Cubic Cs2NaAlBr6 from first principles

This crystal was built from Cs2NaTlF6 (Fm-3m) by replacing Tl by Al, then replacing F by Br.

r2SCAN: meta-GGA DFT (our DFT code), gave the structure
HSE06: hybrid DFT (our DFT code), at the r2SCAN geometry
PBEsol: plane-wave DFT (our DFT code), relaxed for itself

Computing times, on virtual CPUs of a shared AMD EPYC server
Method | k-points | One run
r2SCAN (our DFT code) | 5×5×5 | 28 s on 1 CPU
PBEsol (our DFT code) | 5×5×5 | 20 s on 1 CPU
r2SCAN+D3(BJ) (our DFT code) | 5×5×5 | 17 s on 1 CPU
MS0 (VASP) | 5×5×5 | not given
RS-DDH (VASP) | 3×3×3 | not given
HSE06 (our DFT code) | 3×3×3 | 41 s on 1 CPU
HSE06+BSE (VASP) | 4×4×4 | not given
One run is the wall time to compute the 10-atom cell from scratch, at fixed geometry with those k-points, plus any analysis of its bands, orbitals and charges, which differs between methods. One run of RS-DDH (VASP) leaves out the run for its permittivity. Semilocal runs correct the energies, forces and stresses of HSE06 (our DFT code) for a coarse k-mesh, and a single run's time leaves them out. The time of a method with +BSE in its name includes its semilocal bands and screening, but not the run whose gap it borrows.

The formation energy's elemental references include the Br2 molecule. The HSE06 k-mesh is coarse, which can put its gap about 0.05 eV off.

Property | r2SCAN | HSE06 | PBEsol
Band gap (eV) | 3.28 | 3.78 | 2.61
Formation energy (eV/atom) | −1.833 | n/a | −1.648
Volume per atom (Å³) | 32.39 | n/a | 31.47
Mean static permittivity | 7.5 | n/a | 8.4
Bulk modulus (GPa) | n/a | n/a | 19
Harmonic-mean electron mass (m_e) | 0.368 | 0.347 | 0.334

In r2SCAN the gap is direct; the valence edge is mainly Br p; the conduction edge is mainly Al s and Na s. The hybrid RS-DDH in the program VASP disagrees on the band gap, giving 5.03 eV. Excitons were added by the Bethe-Salpeter equation (HSE06+BSE, in VASP), on PBEsol bands moved rigidly to the gap of HSE06. The equation's k-mesh and limited bands can put its refractive index 5% off, or 10% near the absorption edge. HSE06's gap is often 1 to 3 eV too narrow in a wide-gap crystal, and about 1 eV in a thin film, which puts the excitons too low by as much, and an index up to 15% too high. In HSE06+BSE, the mean refractive index at 589 nm is 1.99.

At 0 K, r2SCAN finds no imaginary vibration at the zone centre, though the machine-learned potential PET-MAD-S 1.6 finds a vibration that is very soft or unstable.

The crystal is cubic (Fm-3m). Its primitive cell in POSCAR format:
Cs2NaAlBr6
1.0
-3.8545 -3.8545 5.4511
-3.8545 3.8545 5.4511
-7.709 0 0
Br Na Cs Al
6 1 2 1
Direct
0.7312 0.2688 0.2688
0.2688 0.7312 0.7312
0.2688 0.7312 0.2688
0.7312 0.2688 0.7312
0.2688 0.2688 0.7312
0.7312 0.7312 0.2688
0 0 0
0.25 0.25 0.25
0.75 0.75 0.75
0.5 0.5 0.5

Na has 6 Br at 2.93 Å; Al has 6 Br at 2.52 Å.